Relaxed structures: Fe

Shear strain was applied to pure Fe between [110] and [001]. The strain is the decrease of the right angle between them, in hundredths of a radian. Only the atoms relaxed in the strained cells.

Fe (I4/mmm), +1.12% shear strain between [110] and [001], spin-polarized, relaxed in PBE (GPAW):
{"group": "C2/m", "cell": {"a": 3.437, "b": 3.436, "c": 2.511, "beta": 132.54}, "sites": [["Fe", "2a", 0, 0, 0]]}

Fe (I4/mmm), +2.25% shear strain between [110] and [001], spin-polarized, relaxed in PBE (GPAW):
{"group": "C2/m", "cell": {"a": 3.437, "b": 3.436, "c": 2.496, "beta": 132.19}, "sites": [["Fe", "2a", 0, 0, 0]]}

Fe (I4/mmm), +3.38% shear strain between [110] and [001], spin-polarized, relaxed in PBE (GPAW):
{"group": "C2/m", "cell": {"a": 3.437, "b": 3.436, "c": 2.482, "beta": 131.85}, "sites": [["Fe", "2a", 0, 0, 0]]}
